Relaxed structures: Ag3Cu3Sn2

In Ag3Cu3Sn2, every Ag atom was replaced by Pd, In or Au. Each began in the structure of Ag3Cu3Sn2, and the atoms and the lattice relaxed within its symmetry.

In3Cu3Sn2 (Pmm2), held on the lattice of Ag3Cu3Sn2, relaxed in PBEsol (VASP):
{"group": "Pmm2", "cell": {"a": 4.514, "b": 5.76, "c": 4.962}, "sites": [["Cu", "1b", 0, 0.5, 0.6861], ["Cu", "2g", 0, 0.2845, 0.1644], ["In", "1c", 0.5, 0, 0.3031], ["In", "2h", 0.5, 0.2585, 0.8441], ["Sn", "1a", 0, 0, 0.6413], ["Sn", "1d", 0.5, 0.5, 0.3524]]}
